Computed properties of Sc3C (R-3m)

The starting structure is a calculated one from the Alexandria database (agm003163146).

The geometry is from PBEsol (VASP, 520 eV cutoff) under symmetry constraints. Single-point runs followed with MGGAC (VASP). Values from the machine-learned potential PET-OMat-S and r2SCAN (VASP) follow a separate relaxation.

Computing times, on virtual CPUs of a shared Intel Xeon server
Method | k-points | One run
PBEsol (VASP) | 12×12×12 | 2.3 min on 1 CPU
MGGAC (VASP) | 12×12×12 | 4.7 min on 1 CPU
r2SCAN (VASP) | 12×12×12 | 3.7 min on 2 CPUs
RPA@r2SCAN (VASP) | n/a | 75 min on 16 CPUs
PET-OMat-S | n/a | under 1 s on 1 CPU
One run is the wall time to compute the 4-atom cell from scratch, at fixed geometry with those k-points, plus any analysis of its bands, orbitals and charges, which differs between methods. The RPA's time for a cell covers about twenty starts of its program, on the primitive cell and several k-meshes, which count as one run.

The formation energy's elemental references include diamond-cubic C. MGGAC is a meta-GGA whose exchange comes from a model hole and depends on the kinetic energy density alone. The density of states is a broadened average over interpolated bands, and can be 20% or more from the value at the Fermi level itself.

{"space_group": "R-3m (No. 166, hexagonal axes)", "abc_angstrom": [3.278, 3.278, 24.641], "angles": [90, 90, 120], "sites": [["C", "3b", 0, 0, 0.5], ["Sc", "3a", 0, 0, 0], ["Sc", "6c", 0, 0, 0.2163]]}

Property | Method and value
Formation energy (eV/atom) | PBEsol gives −0.291, PET-OMat-S gives −0.311, r2SCAN gives −0.379
Volume per atom (Å³) | PBEsol gives 19.11, PET-OMat-S gives 19.81, r2SCAN gives 19.89
Bulk modulus (GPa) | PET-OMat-S gives 65
Density of states within 0.4 eV of E_F (states/eV per atom) | PBEsol gives 1.16, MGGAC gives 0.91, r2SCAN gives 1.08

It has no band gap in PBEsol, and the states at the Fermi level are mainly Sc d.

At 0 K, PET-OMat-S finds no imaginary vibration in a supercell of 64 atoms. The RPA's numerical error is about 5 meV per atom in a crystal with a clear gap and 15 in one without, or at times three times that, so it doesn't resolve smaller differences. In RPA@r2SCAN (VASP), at the PBEsol geometry and so with some strain energy, this crystal's formation energy from the elements is −0.333 eV/atom.